Ti2CrN3 (C2/m)

The starting structure is that of TiN (Fm-3m), with 1/3 of the Ti replaced by Cr in one ordered arrangement.

Method
The geometry is from PBEsol (420 eV cutoff) under symmetry constraints. Single-point runs followed with r2SCAN. Values from the machine-learned potential PET-OMat-S follow a separate relaxation.

Computing times, on virtual CPUs of a shared Intel Xeon (Granite Rapids) server
Method | k-points | One run
PBEsol | 8×8×7 | 3.9 min on 2 CPUs
r2SCAN | 8×8×7 | 2.2 min on 4 CPUs
PET-OMat-S | n/a | under 1 s on 1 CPU
One run is the wall time to compute the 12-atom cell from scratch, at fixed geometry with those k-points, plus any analysis of its bands, orbitals and charges, which differs between methods.

Bulk Ti2CrN3 was computed with parallel spins. At its relaxed geometry under PBEsol, the lower of two antiparallel starts ends within 15 meV per magnetic atom, so the true order is left open. The k-mesh alone can make changes of about 3% in the density of states, so its trend here is hardly resolved.

Structure
data_Ti2CrN3
_symmetry_space_group_name_H-M 'C2/m'
_symmetry_Int_Tables_number 12
_cell_length_a 5.109
_cell_length_b 8.85
_cell_length_c 5.045
_cell_angle_alpha 90
_cell_angle_beta 109.73
_cell_angle_gamma 90
loop_
_atom_site_label
_atom_site_fract_x
_atom_site_fract_y
_atom_site_fract_z
N1 0.2509 0.3314 0.2464
N2 0.2445 0 0.2458
Ti1 0 0.3314 0.5
Ti2 0 0 0.5
Ti3 0 0.5 0
Cr1 0 0.1667 0

Properties
Formation energy (eV/atom): PBEsol gives −1.454, PET-OMat-S gives −1.324
Spin moment per atom (μB): PBEsol gives 0.21, r2SCAN gives 0.24
Volume per atom (Å³): PBEsol gives 8.95, PET-OMat-S gives 9.30
Bulk modulus (GPa): PBEsol gives 295

It has no band gap in PBEsol, and the states at the Fermi level are mainly Ti d and Cr d. The hybrid HSE06 in a DFT program has no result, as its electronic state failed the program's own checks.

Stability
At 0 K, PBEsol finds no imaginary vibration at the zone centre, though PET-OMat-S finds it unstable, with imaginary vibration at the zone centre (down to 27i cm⁻¹).